Relaxed structures: Cd5Hg2ZnS8

One point defect at a time was put into Cd5Hg2ZnS8: Cd vacancy (site 3 of 5); Zn-on-Hg antisite (site 2 of 2). The perfect cell has 48 atoms. Its lattice was held, and the atoms relaxed.

Cd5Hg2ZnS8 (Cm), relaxed in r2SCAN:
{"group": "Cm", "cell": {"a": 15.246, "b": 4.117, "c": 14.295, "beta": 117.99}, "sites": [["Cd", "2a", 0.0068, 0, 0.8399], ["Cd", "2a", 0.2501, 0, 0.2843], ["Cd", "2a", 0.251, 0.5, 0.543], ["Cd", "2a", 0.4983, 0, 0.5818], ["Cd", "2a", 0.4995, 0.5, 0.3307], ["Hg", "2a", 0.2509, 0, 0.7977], ["Hg", "2a", 0.4909, 0, 0.0781], ["S", "2a", 0.0607, 0, 0.6972], ["S", "2a", 0.0618, 0.5, 0.4471], ["S", "2a", 0.0621, 0, 0.1959], ["S", "2a", 0.0733, 0.5, 0.9556], ["S", "2a", 0.3011, 0, 0.9969], ["S", "2a", 0.3098, 0, 0.4838], ["S", "2a", 0.3103, 0.5, 0.227], ["S", "2a", 0.3172, 0.5, 0.7436], ["Zn", "2a", 0.2483, 0.5, 0.0434]]}

Cd5Hg2ZnS8 (Cm), relaxed in PBEsol:
{"group": "Cm", "cell": {"a": 15.107, "b": 4.081, "c": 14.164, "beta": 117.95}, "sites": [["Cd", "2a", 0.0008, 0, 0.669], ["Cd", "2a", 0.0018, 0.5, 0.418], ["Cd", "2a", 0.2492, 0, 0.4571], ["Cd", "2a", 0.2499, 0.5, 0.7153], ["Cd", "2a", 0.4935, 0.5, 0.1606], ["Hg", "2a", 0.0084, 0.5, 0.9214], ["Hg", "2a", 0.2489, 0.5, 0.2024], ["S", "2a", 0.183, 0, 0.2566], ["S", "2a", 0.1898, 0, 0.7728], ["S", "2a", 0.1902, 0.5, 0.5161], ["S", "2a", 0.1984, 0.5, 0.0033], ["S", "2a", 0.4272, 0, 0.0447], ["S", "2a", 0.438, 0.5, 0.8039], ["S", "2a", 0.4383, 0, 0.5528], ["S", "2a", 0.439, 0.5, 0.3028], ["Zn", "2a", 0.2516, 0, 0.9571]]}

A neutral Cd vacancy (site 3 of 5) in Cd5Hg2ZnS8 (Cm), 48-atom cell, spin-polarized, relaxed in r2SCAN:
47
Lattice="7.6228 6.1753 0.008 -7.6228 6.1753 -0.008 0.8996 -6.1753 12.6238" pbc="T T T"
Zn 3.5 6.175 0.54
Zn -4.113 4.105 0.555
Zn -4.113 8.245 0.555
Hg -0.673 2.068 0.979
Hg -0.644 6.175 0.996
Hg -0.673 10.282 0.979
S -0.355 0 2.463
S -0.398 4.118 2.505
S -0.398 8.232 2.505
S 3.202 2.055 2.88
S -4.421 4.121 2.872
S 3.19 6.175 2.861
Cd 1.896 4.109 3.621
Cd 1.896 8.242 3.621
Cd 1.891 0 3.697
Cd 5.385 6.175 4.169
Cd -2.255 4.169 4.255
Cd -2.255 8.182 4.255
S -2.056 2.047 5.652
S 5.566 4.129 5.66
S -2.15 6.175 5.75
S 1.459 4.132 6.138
S 1.459 8.219 6.138
S 1.626 0 6.184
Cd 0.237 -1.974 6.817
Cd 0.237 1.974 6.817
Cd 0.099 6.175 6.878
Cd -3.93 2.117 7.372
Cd 3.693 4.058 7.38
S 3.835 1.919 8.695
S -3.788 4.256 8.687
S -3.746 0 8.799
S -0.17 -2.086 9.378
S -0.17 2.086 9.378
S -0.142 6.175 9.44
Hg 5.967 2.042 9.938
Hg -1.656 4.133 9.93
Hg -1.492 0 10.044
Cd 2.131 -2.05 10.532
Cd 2.131 2.05 10.532
Cd -5.508 0 10.626
S 2.325 -4.087 12.068
S 2.308 0 12.052
S 2.325 4.087 12.068
S 5.526 -2.055 12.554
S -2.099 0 12.575
S 5.526 2.055 12.554

A neutral Cd vacancy (site 3 of 5) in Cd5Hg2ZnS8 (Cm), 48-atom cell, spin-polarized, relaxed in PBEsol:
47
Lattice="7.5536 6.1222 0.011 -7.5536 6.1222 -0.011 0.8965 -6.1222 12.5133" pbc="T T T"
Zn -4.07 4.074 0.545
Zn 3.472 6.122 0.526
Zn -4.07 8.17 0.545
Hg -0.653 2.051 0.978
Hg -0.621 6.122 0.99
Hg -0.653 10.194 0.978
S -0.349 0 2.453
S -0.39 4.083 2.488
S -0.39 8.161 2.488
S 3.159 6.122 2.838
S 3.179 2.032 2.865
S -4.375 4.09 2.854
Cd 1.883 4.069 3.598
Cd 1.883 8.175 3.598
Cd 1.874 0 3.686
Cd 5.33 6.122 4.141
Cd -2.224 4.157 4.23
Cd -2.224 8.087 4.23
S -2.039 2.034 5.601
S 5.514 4.088 5.612
S -2.182 6.122 5.744
S 1.447 4.096 6.089
S 1.447 8.148 6.089
S 1.638 0 6.161
Cd 0.232 -1.956 6.751
Cd 0.232 1.956 6.751
Cd 0.076 6.122 6.791
Cd -3.895 2.107 7.32
Cd 3.659 4.015 7.331
S 3.801 1.871 8.595
S -3.753 4.251 8.584
S -3.706 0 8.719
S -0.168 -2.072 9.29
S -0.168 2.072 9.29
S -0.149 6.122 9.338
Hg -1.644 4.095 9.843
Hg -1.47 0 9.948
Hg 5.909 2.027 9.854
Cd 2.12 -2.038 10.421
Cd 2.12 2.038 10.421
Cd -5.471 0 10.514
S 2.29 0 11.933
S 2.305 -4.054 11.954
S 2.305 4.054 11.954
S 5.494 -2.04 12.442
S 5.494 2.04 12.442
S -2.058 0 12.46

A neutral Zn-on-Hg antisite (site 2 of 2) in Cd5Hg2ZnS8 (Cm), 48-atom cell, relaxed in r2SCAN:
48
Lattice="7.6228 6.1753 0.008 -7.6228 6.1753 -0.008 0.8996 -6.1753 12.6238" pbc="T T T"
S -2.824 6.175 0.056
Zn -4.073 4.142 0.551
Zn 3.442 6.175 0.563
Zn -4.073 8.209 0.551
Hg -0.64 2.078 0.976
Zn -0.613 6.175 1.031
Hg -0.64 10.273 0.976
S -0.408 4.252 2.358
S -0.408 8.098 2.358
S -0.383 0 2.461
S 3.175 2.071 2.868
S -4.448 4.105 2.86
S 3.199 6.175 2.883
Cd 1.891 0 3.592
Cd 1.843 4.133 3.554
Cd 1.843 8.218 3.554
Cd -2.231 4.133 4.126
Cd -2.231 8.217 4.126
Cd 5.389 6.175 4.191
S -2.054 2.084 5.62
S 5.568 4.091 5.628
S -2.071 6.175 5.63
S 1.463 0 6.111
S 1.474 4.118 6.088
S 1.474 8.233 6.088
Cd 0.175 6.175 6.841
Cd 0.177 -2.065 6.862
Cd 0.177 2.065 6.862
Cd 3.684 0 7.349
Cd -3.929 2.07 7.334
Cd 3.694 4.106 7.342
S -3.722 0 8.792
S 3.836 2.051 8.827
S -3.787 4.124 8.819
S -0.163 -2.062 9.396
S -0.163 2.062 9.396
S -0.165 6.175 9.376
Hg -1.526 0 10.139
Hg 6.079 2.06 10.078
Hg -1.544 4.115 10.07
Cd -5.536 0 10.566
Cd 2.067 -2.044 10.654
Cd 2.067 2.044 10.654
S 2.358 -4.138 12.069
S 2.358 4.138 12.069
S 2.174 0 12.18
S 5.506 -2.046 12.595
S 5.506 2.046 12.595

A neutral Zn-on-Hg antisite (site 2 of 2) in Cd5Hg2ZnS8 (Cm), 48-atom cell, relaxed in PBEsol:
48
Lattice="7.5536 6.1222 0.011 -7.5536 6.1222 -0.011 0.8965 -6.1222 12.5133" pbc="T T T"
S -2.799 6.122 0.047
Zn -4.034 4.105 0.538
Zn -4.034 8.139 0.538
Zn 3.417 6.122 0.554
Hg -0.63 2.062 0.978
Zn -0.61 6.122 1.018
Hg -0.63 10.182 0.978
S -0.404 4.214 2.342
S -0.404 8.031 2.342
S -0.379 0 2.441
S 3.145 2.054 2.847
S -4.409 4.069 2.836
S 3.171 6.122 2.861
Cd 1.827 4.099 3.528
Cd 1.827 8.145 3.528
Cd 1.874 0 3.565
Cd -2.213 4.098 4.092
Cd -2.213 8.147 4.092
Cd 5.339 6.122 4.16
S -2.034 2.066 5.572
S 5.519 4.056 5.583
S -2.05 6.122 5.582
S 1.463 4.083 6.038
S 1.463 8.162 6.038
S 1.452 0 6.06
Cd 0.178 -2.048 6.8
Cd 0.178 2.048 6.8
Cd 0.175 6.122 6.781
Cd 3.651 0 7.288
Cd -3.893 2.051 7.271
Cd 3.661 4.071 7.282
S -3.683 0 8.716
S -3.745 4.088 8.74
S 3.809 2.034 8.751
S -0.159 -2.044 9.31
S -0.159 2.044 9.31
S -0.161 6.122 9.291
Hg -1.502 0 10.04
Hg 6.031 2.041 9.99
Hg -1.523 4.082 9.979
Cd -5.484 0 10.469
Cd 2.051 -2.026 10.555
Cd 2.051 2.026 10.555
S 2.333 -4.101 11.961
S 2.333 4.101 11.961
S 2.16 0 12.067
S 5.471 -2.029 12.484
S 5.471 2.029 12.484
